Relaxed structures: Zr2Br5Cl

In Zr2Br5Cl, a fraction x of the Zr atoms was replaced by Hf. Every composition used one cell of 8 atoms with 2 of these sites, and the atoms and the lattice relaxed.

HfZrBr5Cl (Cm), relaxed in r2SCAN+D3(BJ):
{"group": "Cm", "cell": {"a": 6.665, "b": 11.734, "c": 6.188, "beta": 90.37}, "sites": [["Br", "2a", 0.3223, 0, 0.007], ["Br", "4b", 0.1634, 0.1646, 0.4964], ["Br", "4b", 0.332, 0.3419, 0.0036], ["Cl", "2a", 0.1916, 0.5, 0.4926], ["Hf", "2a", 0.4989, 0.5, 0.2624], ["Zr", "2a", 0.4996, 0.5, 0.7379]]}

HfZrBr5Cl (Cm), relaxed in rVV10:
{"group": "Cm", "cell": {"a": 6.606, "b": 11.65, "c": 6.19, "beta": 90.36}, "sites": [["Br", "2a", 0.3339, 0, 0.0067], ["Br", "4b", 0.1664, 0.1665, 0.4967], ["Br", "4b", 0.326, 0.3355, 0.0033], ["Cl", "2a", 0.1872, 0.5, 0.4928], ["Hf", "2a", 0.4982, 0.5, 0.2511], ["Zr", "2a", 0.4989, 0.5, 0.7492]]}

HfZrBr5Cl (Cm), relaxed in HSE06+D3(BJ):
{"group": "Cm", "cell": {"a": 6.508, "b": 11.483, "c": 6.167, "beta": 90.32}, "sites": [["Br", "2a", 0.327, 0, 0.006], ["Br", "4b", 0.1668, 0.1667, 0.4969], ["Br", "4b", 0.3298, 0.3393, 0.0033], ["Cl", "2a", 0.1853, 0.5, 0.4935], ["Hf", "2a", 0.4985, 0.5, 0.2631], ["Zr", "2a", 0.499, 0.5, 0.7372]]}
